Relaxed structures: In2O3

In In2O3, every In atom was replaced by Sc or La. Each began in the structure of In2O3, and the atoms and the lattice relaxed within its symmetry.

In2O3 (Pbcn), relaxed in optB86b-vdW (VASP):
{"group": "Pbcn", "cell": {"a": 8.024, "b": 5.556, "c": 5.644}, "sites": [["In", "8d", 0.1151, 0.2476, 0.0284], ["O", "4c", 0, 0.0423, 0.75], ["O", "8d", 0.1503, 0.39, 0.3955]]}

In2O3 (Pbcn), relaxed in r2SCAN+D3(BJ)+SOC (our DFT code):
{"group": "Pbcn", "cell": {"a": 7.95, "b": 5.502, "c": 5.596}, "sites": [["In", "8d", 0.1148, 0.2475, 0.029], ["O", "4c", 0, 0.043, 0.75], ["O", "8d", 0.1507, 0.3903, 0.3954]]}

Sc2O3 (Pbcn), relaxed in r2SCAN (our DFT code):
{"group": "Pbcn", "cell": {"a": 7.739, "b": 5.329, "c": 5.478}, "sites": [["O", "4c", 0, 0.046, 0.75], ["O", "8d", 0.1515, 0.3925, 0.3979], ["Sc", "8d", 0.1131, 0.2475, 0.0292]]}

Sc2O3 (Pbcn), relaxed in r2SCAN+D3(BJ)+SOC (our DFT code):
{"group": "Pbcn", "cell": {"a": 7.714, "b": 5.313, "c": 5.461}, "sites": [["O", "4c", 0, 0.0462, 0.75], ["O", "8d", 0.1515, 0.3926, 0.3977], ["Sc", "8d", 0.1134, 0.2474, 0.0295]]}

La2O3 (Pbcn), relaxed in optB86b-vdW (VASP):
{"group": "Pbcn", "cell": {"a": 8.888, "b": 6.175, "c": 6.224}, "sites": [["La", "8d", 0.1175, 0.2478, 0.0257], ["O", "4c", 0, 0.0389, 0.75], ["O", "8d", 0.1453, 0.3911, 0.397]]}

La2O3 (Pbcn), relaxed in r2SCAN+D3(BJ)+SOC (our DFT code):
{"group": "Pbcn", "cell": {"a": 8.892, "b": 6.174, "c": 6.226}, "sites": [["La", "8d", 0.1175, 0.2478, 0.0255], ["O", "4c", 0, 0.039, 0.75], ["O", "8d", 0.1455, 0.3914, 0.3969]]}

La2O3 (Pbcn), relaxed in HSE06 (our DFT code):
{"group": "Pbcn", "cell": {"a": 8.907, "b": 6.17, "c": 6.233}, "sites": [["La", "8d", 0.1167, 0.2478, 0.0252], ["O", "4c", 0, 0.0387, 0.75], ["O", "8d", 0.1461, 0.3913, 0.3973]]}

La2O3 (Pbcn), relaxed in LDA (CP2K):
{"group": "Pbcn", "cell": {"a": 8.819, "b": 6.128, "c": 6.156}, "sites": [["La", "8d", 0.1176, 0.248, 0.025], ["O", "4c", 0, 0.0365, 0.75], ["O", "8d", 0.1442, 0.3901, 0.3978]]}

Sc2O3 (Pbcn), held on the lattice of In2O3, relaxed in r2SCAN (our DFT code):
{"group": "Pbcn", "cell": {"a": 7.975, "b": 5.516, "c": 5.611}, "sites": [["O", "4c", 0, 0.0432, 0.75], ["O", "8d", 0.1508, 0.3927, 0.4009], ["Sc", "8d", 0.1101, 0.2488, 0.0256]]}

Sc2O3 (Pbcn), held on the lattice of In2O3, relaxed in r2SCAN+D3(BJ)+SOC (our DFT code):
{"group": "Pbcn", "cell": {"a": 7.95, "b": 5.502, "c": 5.596}, "sites": [["O", "4c", 0, 0.0433, 0.75], ["O", "8d", 0.151, 0.3926, 0.4006], ["Sc", "8d", 0.1104, 0.2487, 0.0259]]}

Sc2O3 (Pbcn), held on the lattice of In2O3, relaxed in HSE06 (our DFT code):
{"group": "Pbcn", "cell": {"a": 7.968, "b": 5.501, "c": 5.597}, "sites": [["O", "4c", 0, 0.043, 0.75], ["O", "8d", 0.1506, 0.3926, 0.4006], ["Sc", "8d", 0.1096, 0.2489, 0.0257]]}
